Crystal record: Pt4Zn2CdAl (Amm2)

This crystal was built from Pt4Zn3Al (I4/mmm) by replacing 33.3% of the Zn by Cd in an ordered pattern.

How was it computed?
The geometry is from r2SCAN (our DFT code, 500 eV cutoff) under symmetry constraints. Values from the hybrid HSE06 (our DFT code) and PBEsol (our DFT code) follow a separate relaxation.

Computing times, on virtual CPUs of a shared AMD EPYC server
Method | k-points | One run
r2SCAN (our DFT code) | 6×6×6 | 2.5 min on 2 CPUs
r2SCAN (VASP) | 6×6×6 | not given
PBEsol (our DFT code) | 6×6×6 | 2.7 min on 1 CPU
r2SCAN+SOC (our DFT code) | 6×6×6 | 3 min on 6 CPUs
HSE06 (our DFT code) | 6×6×6 | 2.9 min on 16 CPUs
One run is the wall time to compute the 16-atom cell from scratch, at fixed geometry with those k-points, plus any analysis of its bands, orbitals and charges, which differs between methods.

HSE06 tends to make a metal's bands too wide and its moments too large, so a GGA is often nearer to measurement. The density of states is a broadened average over interpolated bands, and can be 20% or more from the value at the Fermi level itself.

Where are the atoms?
data_Pt4Zn2CdAl
_symmetry_space_group_name_H-M 'Amm2'
_symmetry_Int_Tables_number 38
_cell_length_a 5.761
_cell_length_b 5.781
_cell_length_c 14.378
_cell_angle_alpha 90
_cell_angle_beta 90
_cell_angle_gamma 90
loop_
_atom_site_label
_atom_site_fract_x
_atom_site_fract_y
_atom_site_fract_z
Al1 0 0 0.5021
Al2 0.5 0 0.998
Cd1 0 0 0.9978
Zn1 0.5 0 0.5021
Zn2 0 0 0.2458
Cd2 0.5 0 0.7512
Zn3 0.5 0 0.2496
Zn4 0 0 0.7544
Pt1 0.2508 0.2507 0.1219
Pt2 0.2509 0.239 0.3778

What does the calculation predict?
Method | Formation energy (eV/atom) | Volume per atom (Å³) | Density of states within 0.4 eV of E_F (states/eV per atom)
r2SCAN | −0.643 | 14.96 | 0.23
HSE06 | −0.746 | 15.02 | 0.19
PBEsol | −0.590 | 14.75 | 0.24

It has no band gap in r2SCAN. It has none in HSE06 either. With 8×8×8 k-points in place of 6×6×6, r2SCAN gives a density of states within 0.4 eV of E_F of 0.21 states/eV per atom. The machine-learned potential SevenNet-0 has no result, as it relaxes the crystal to another structure.

What is known of its stability?
At 0 K, PBEsol finds no imaginary vibration at the zone centre. Its r2SCAN energy of mixing from Pt4Zn3Al and Pt4Cd3Al in the I4/mmm structure is +41 meV/atom.